Relaxed structures: Ta6NiPt

In Ta6NiPt, every Ta atom was replaced by V, Nb or Hf. Each began in the structure of Ta6NiPt, and the atoms and the lattice relaxed within its symmetry.

Ta6NiPt (Pm-3), relaxed in MS1 (VASP):
{"group": "Pm-3", "cell": {"a": 5.086}, "sites": [["Ni", "1a", 0, 0, 0], ["Pt", "1b", 0.5, 0.5, 0.5], ["Ta", "6f", 0, 0.5, 0.2491]]}

Ta6NiPt (Pm-3), relaxed in M06-SX (VASP):
{"group": "Pm-3", "cell": {"a": 5.127}, "sites": [["Ni", "1a", 0, 0, 0], ["Pt", "1b", 0.5, 0.5, 0.5], ["Ta", "6f", 0, 0.5, 0.2488]]}

V6NiPt (Pm-3), relaxed in MS1 (VASP):
{"group": "Pm-3", "cell": {"a": 4.712}, "sites": [["Ni", "1a", 0, 0, 0], ["Pt", "1b", 0.5, 0.5, 0.5], ["V", "6f", 0, 0.5, 0.2467]]}

Nb6NiPt (Pm-3), relaxed in MS1 (VASP):
{"group": "Pm-3", "cell": {"a": 5.104}, "sites": [["Nb", "6f", 0, 0.5, 0.2488], ["Ni", "1a", 0, 0, 0], ["Pt", "1b", 0.5, 0.5, 0.5]]}

Hf6NiPt (Pm-3), relaxed in MS1 (VASP):
{"group": "Pm-3", "cell": {"a": 5.31}, "sites": [["Hf", "6f", 0, 0.5, 0.2493], ["Ni", "1a", 0, 0, 0], ["Pt", "1b", 0.5, 0.5, 0.5]]}

V6NiPt (Pm-3), held on the lattice of Ta6NiPt, relaxed in r2SCAN (our DFT code):
{"group": "Pm-3", "cell": {"a": 5.117}, "sites": [["Ni", "1a", 0, 0, 0], ["Pt", "1b", 0.5, 0.5, 0.5], ["V", "6f", 0, 0.5, 0.2463]]}

V6NiPt (Pm-3), held on the lattice of Ta6NiPt, relaxed in PBEsol (our DFT code):
{"group": "Pm-3", "cell": {"a": 5.09}, "sites": [["Ni", "1a", 0, 0, 0], ["Pt", "1b", 0.5, 0.5, 0.5], ["V", "6f", 0, 0.5, 0.2478]]}

V6NiPt (Pm-3), held on the lattice of Ta6NiPt, relaxed in MS1 (VASP):
{"group": "Pm-3", "cell": {"a": 5.086}, "sites": [["Ni", "1a", 0, 0, 0], ["Pt", "1b", 0.5, 0.5, 0.5], ["V", "6f", 0, 0.5, 0.2493]]}

V6NiPt (Pm-3), held on the lattice of Ta6NiPt, relaxed in HSE06 (our DFT code):
{"group": "Pm-3", "cell": {"a": 5.116}, "sites": [["Ni", "1a", 0, 0, 0], ["Pt", "1b", 0.5, 0.5, 0.5], ["V", "6f", 0, 0.5, 0.2357]]}
